Crystal record: Cd2Cu4S5Se (P3m1)

This crystal was built from Cd2Zn4S5Se (P3m1; itself made from ZnS by substitution) by replacing Zn by Cu.

Method
VASP relaxed the cell in r2SCAN, with PBE PAW potentials (S, Cu, Se, Cd), a 500 eV cutoff, Gaussian smearing of 0.1 eV. A copy was also relaxed with PBEsol (VASP) and the machine-learned potential PET-OMat-S.

Computing times, on virtual CPUs of a shared Intel Xeon server
Method | k-points | One run
r2SCAN (VASP) | 10×10×2 | not given
r2SCAN (GPAW) | 10×10×2 | 14 min on 8 CPUs
PBEsol (VASP) | 10×10×2 | not given
HSE06 (VASP) | 5×5×1 | not given
PET-OMat-S | n/a | under 1 s on 1 CPU
One run is the wall time to compute the 12-atom cell from scratch, at fixed geometry with those k-points, plus any analysis of its bands, orbitals and charges, which differs between methods.

The formation energy's elemental references include the S8 molecule. The density of states is a broadened average over interpolated bands, and can be 20% or more from the value at the Fermi level itself.

Structure
The crystal is trigonal (P3m1). Its primitive cell in POSCAR format:
Cd2Cu4S5Se
1.0
3.8031 0 0
-1.9016 3.2936 0
0 0 19.2521
S Cu Se Cd
5 4 1 2
Direct
0.6667 0.3333 0.9704
0 0 0.8205
0.6667 0.3333 0.2719
0.3333 0.6667 0.6292
0.3333 0.6667 0.1214
0.6667 0.3333 0.8526
0 0 0.3035
0.6667 0.3333 0.1556
0.3333 0.6667 0.004
0 0 0.4284
0 0 0.6916
0.3333 0.6667 0.501

Properties
Method | Formation energy (eV/atom) | Volume per atom (Å³) | Bulk modulus (GPa) | Density of states within 0.4 eV of E_F (states/eV per atom)
r2SCAN | −0.353 | 20.10 | n/a | 0.68
PBEsol | −0.257 | 19.58 | n/a | 0.67
PET-OMat-S | −0.256 | 20.56 | 66 | n/a

It has no band gap in r2SCAN, and the states at the Fermi level are mainly Cu d and S p.

Stability
At 0 K, PET-OMat-S finds no imaginary vibration in a supercell of 48 atoms.